Relaxed structures: ZrP

In ZrP, one P atom in 14 (site 2 of 2) was replaced by S, As or Sb. All runs used one cell of 28 atoms, in which the atoms and the lattice relaxed.

ZrP (R3m), relaxed in r2SCAN+SOC:
{"group": "R3m", "cell": {"a": 3.678, "c": 19.161}, "sites": [["P", "3a", 0, 0, 0.4105], ["P", "3a", 0, 0, 0.5788], ["Zr", "3a", 0, 0, 0], ["Zr", "3a", 0, 0, 0.8221]]}

ZrP (R3m), relaxed in HSE06:
{"group": "R3m", "cell": {"a": 3.657, "c": 19.072}, "sites": [["P", "3a", 0, 0, 0.4106], ["P", "3a", 0, 0, 0.5787], ["Zr", "3a", 0, 0, 0.0002], ["Zr", "3a", 0, 0, 0.8219]]}

S substituting for P (site 2 of 2) in ZrP (R3m), 1 in 14, relaxed in r2SCAN:
{"group": "R3", "cell": {"a": 9.723, "c": 19.143}, "sites": [["P", "3a", 0, 0, 0.7219], ["P", "9b", 0.0475, 0.238, 0.3886], ["P", "9b", 0.0479, 0.2386, 0.2202], ["P", "9b", 0.1429, 0.7147, 0.5535], ["P", "9b", 0.143, 0.7148, 0.7217], ["S", "3a", 0, 0, 0.5521], ["Zr", "3a", 0, 0, 0.143], ["Zr", "3a", 0, 0, 0.9646], ["Zr", "9b", 0.0472, 0.2362, 0.6319], ["Zr", "9b", 0.0475, 0.2385, 0.8097], ["Zr", "9b", 0.1397, 0.7148, 0.1423], ["Zr", "9b", 0.1427, 0.7142, 0.9647]]}

S substituting for P (site 2 of 2) in ZrP (R3m), 1 in 14, relaxed in PBEsol:
{"group": "R3", "cell": {"a": 9.61, "c": 18.97}, "sites": [["P", "3a", 0, 0, 0.7219], ["P", "9b", 0.0477, 0.2382, 0.3881], ["P", "9b", 0.0479, 0.2384, 0.2205], ["P", "9b", 0.1427, 0.7146, 0.7214], ["P", "9b", 0.1429, 0.7146, 0.5538], ["S", "3a", 0, 0, 0.5529], ["Zr", "3a", 0, 0, 0.143], ["Zr", "3a", 0, 0, 0.9647], ["Zr", "9b", 0.0472, 0.2358, 0.6315], ["Zr", "9b", 0.0477, 0.2385, 0.8098], ["Zr", "9b", 0.1412, 0.7146, 0.1427], ["Zr", "9b", 0.1429, 0.7143, 0.9647]]}

S substituting for P (site 2 of 2) in ZrP (R3m), 1 in 14, relaxed in r2SCAN+SOC:
{"group": "R3", "cell": {"a": 9.724, "c": 19.134}, "sites": [["P", "3a", 0, 0, 0.7219], ["P", "9b", 0.0476, 0.2381, 0.3886], ["P", "9b", 0.0479, 0.2386, 0.2202], ["P", "9b", 0.1429, 0.7147, 0.5535], ["P", "9b", 0.143, 0.7148, 0.7217], ["S", "3a", 0, 0, 0.5521], ["Zr", "3a", 0, 0, 0.143], ["Zr", "3a", 0, 0, 0.9646], ["Zr", "9b", 0.0471, 0.236, 0.6319], ["Zr", "9b", 0.0475, 0.2385, 0.8098], ["Zr", "9b", 0.1397, 0.7148, 0.1423], ["Zr", "9b", 0.1428, 0.7142, 0.9647]]}

S substituting for P (site 2 of 2) in ZrP (R3m), 1 in 14, relaxed in HSE06:
{"group": "R3", "cell": {"a": 9.667, "c": 19.041}, "sites": [["P", "3a", 0, 0, 0.1504], ["P", "9b", 0.0476, 0.238, 0.817], ["P", "9b", 0.0478, 0.2385, 0.6489], ["P", "9b", 0.1429, 0.7146, 0.9822], ["P", "9b", 0.1429, 0.7148, 0.1501], ["S", "3a", 0, 0, 0.9809], ["Zr", "3a", 0, 0, 0.3931], ["Zr", "3a", 0, 0, 0.5716], ["Zr", "9b", 0.0472, 0.2359, 0.0603], ["Zr", "9b", 0.0475, 0.2385, 0.2384], ["Zr", "9b", 0.14, 0.7148, 0.5712], ["Zr", "9b", 0.1428, 0.7142, 0.3932]]}

As substituting for P (site 2 of 2) in ZrP (R3m), 1 in 14, relaxed in r2SCAN:
{"group": "R3", "cell": {"a": 9.756, "c": 19.213}, "sites": [["As", "3a", 0, 0, 0.4472], ["P", "3a", 0, 0, 0.2788], ["P", "9b", 0.0472, 0.8095, 0.1134], ["P", "9b", 0.0486, 0.8113, 0.9451], ["P", "9b", 0.143, 0.4291, 0.278], ["P", "9b", 0.143, 0.4288, 0.4465], ["Zr", "3a", 0, 0, 0.0354], ["Zr", "3a", 0, 0, 0.8567], ["Zr", "9b", 0.0477, 0.8096, 0.7018], ["Zr", "9b", 0.0485, 0.8046, 0.5251], ["Zr", "9b", 0.1387, 0.4238, 0.0338], ["Zr", "9b", 0.1425, 0.4288, 0.857]]}

As substituting for P (site 2 of 2) in ZrP (R3m), 1 in 14, relaxed in PBEsol:
{"group": "R3", "cell": {"a": 9.641, "c": 19.055}, "sites": [["As", "3a", 0, 0, 0.3041], ["P", "3a", 0, 0, 0.1363], ["P", "9b", 0.0473, 0.8096, 0.9702], ["P", "9b", 0.0486, 0.8115, 0.8025], ["P", "9b", 0.1429, 0.4289, 0.3034], ["P", "9b", 0.1431, 0.4293, 0.1354], ["Zr", "3a", 0, 0, 0.7137], ["Zr", "3a", 0, 0, 0.8926], ["Zr", "9b", 0.0476, 0.8095, 0.559], ["Zr", "9b", 0.0485, 0.8045, 0.3822], ["Zr", "9b", 0.1387, 0.4238, 0.891], ["Zr", "9b", 0.1425, 0.4287, 0.7141]]}

As substituting for P (site 2 of 2) in ZrP (R3m), 1 in 14, relaxed in r2SCAN+SOC:
{"group": "R3", "cell": {"a": 9.754, "c": 19.216}, "sites": [["As", "3a", 0, 0, 0.4472], ["P", "3a", 0, 0, 0.2788], ["P", "9b", 0.0472, 0.8095, 0.1134], ["P", "9b", 0.0486, 0.8113, 0.9451], ["P", "9b", 0.1429, 0.4291, 0.278], ["P", "9b", 0.143, 0.4288, 0.4465], ["Zr", "3a", 0, 0, 0.0354], ["Zr", "3a", 0, 0, 0.8567], ["Zr", "9b", 0.0477, 0.8096, 0.7018], ["Zr", "9b", 0.0485, 0.8046, 0.5251], ["Zr", "9b", 0.1388, 0.4239, 0.0338], ["Zr", "9b", 0.1424, 0.4288, 0.857]]}

As substituting for P (site 2 of 2) in ZrP (R3m), 1 in 14, relaxed in HSE06:
{"group": "R3", "cell": {"a": 9.699, "c": 19.122}, "sites": [["As", "3a", 0, 0, 0.4471], ["P", "3a", 0, 0, 0.279], ["P", "9b", 0.0472, 0.8096, 0.1132], ["P", "9b", 0.0486, 0.8114, 0.9452], ["P", "9b", 0.143, 0.4288, 0.4464], ["P", "9b", 0.143, 0.4291, 0.2782], ["Zr", "3a", 0, 0, 0.0356], ["Zr", "3a", 0, 0, 0.8565], ["Zr", "9b", 0.0476, 0.8095, 0.7019], ["Zr", "9b", 0.0485, 0.8046, 0.525], ["Zr", "9b", 0.1388, 0.4239, 0.0339], ["Zr", "9b", 0.1424, 0.4288, 0.8568]]}

Sb substituting for P (site 2 of 2) in ZrP (R3m), 1 in 14, relaxed in r2SCAN:
{"group": "R3", "cell": {"a": 9.818, "c": 19.313}, "sites": [["P", "3a", 0, 0, 0.7204], ["P", "9b", 0.0462, 0.2357, 0.3894], ["P", "9b", 0.047, 0.237, 0.2201], ["P", "9b", 0.1428, 0.7127, 0.5531], ["P", "9b", 0.1483, 0.7167, 0.7213], ["Sb", "3a", 0, 0, 0.5536], ["Zr", "3a", 0, 0, 0.1442], ["Zr", "3a", 0, 0, 0.9639], ["Zr", "9b", 0.0458, 0.237, 0.8097], ["Zr", "9b", 0.0495, 0.2543, 0.6351], ["Zr", "9b", 0.1291, 0.7167, 0.1391], ["Zr", "9b", 0.1433, 0.7144, 0.9648]]}

Sb substituting for P (site 2 of 2) in ZrP (R3m), 1 in 14, relaxed in PBEsol:
{"group": "R3", "cell": {"a": 9.702, "c": 19.151}, "sites": [["P", "3a", 0, 0, 0.1376], ["P", "9b", 0.0463, 0.8096, 0.9704], ["P", "9b", 0.0504, 0.8157, 0.8029], ["P", "9b", 0.1431, 0.4298, 0.3034], ["P", "9b", 0.1442, 0.4316, 0.1345], ["Sb", "3a", 0, 0, 0.3041], ["Zr", "3a", 0, 0, 0.7128], ["Zr", "3a", 0, 0, 0.8934], ["Zr", "9b", 0.0472, 0.8094, 0.5589], ["Zr", "9b", 0.0503, 0.7949, 0.3845], ["Zr", "9b", 0.1288, 0.4129, 0.8888], ["Zr", "9b", 0.1421, 0.4295, 0.7141]]}

Sb substituting for P (site 2 of 2) in ZrP (R3m), 1 in 14, relaxed in r2SCAN+SOC:
{"group": "R3", "cell": {"a": 9.818, "c": 19.311}, "sites": [["P", "3a", 0, 0, 0.2797], ["P", "9b", 0.0461, 0.8095, 0.1136], ["P", "9b", 0.05, 0.8149, 0.9453], ["P", "9b", 0.1433, 0.4297, 0.4466], ["P", "9b", 0.1438, 0.4309, 0.2773], ["Sb", "3a", 0, 0, 0.4464], ["Zr", "3a", 0, 0, 0.0361], ["Zr", "3a", 0, 0, 0.8557], ["Zr", "9b", 0.0477, 0.8099, 0.7019], ["Zr", "9b", 0.0501, 0.7958, 0.5275], ["Zr", "9b", 0.1286, 0.4125, 0.0316], ["Zr", "9b", 0.1421, 0.4296, 0.857]]}

Sb substituting for P (site 2 of 2) in ZrP (R3m), 1 in 14, relaxed in HSE06:
{"group": "R3", "cell": {"a": 9.761, "c": 19.219}, "sites": [["P", "3a", 0, 0, 0.7199], ["P", "9b", 0.0461, 0.2356, 0.3893], ["P", "9b", 0.0468, 0.237, 0.2203], ["P", "9b", 0.1429, 0.7128, 0.5533], ["P", "9b", 0.1485, 0.7168, 0.7212], ["Sb", "3a", 0, 0, 0.5531], ["Zr", "3a", 0, 0, 0.1445], ["Zr", "3a", 0, 0, 0.9637], ["Zr", "9b", 0.0457, 0.2371, 0.8098], ["Zr", "9b", 0.0493, 0.2535, 0.6349], ["Zr", "9b", 0.1289, 0.7167, 0.1394], ["Zr", "9b", 0.143, 0.7141, 0.9647]]}
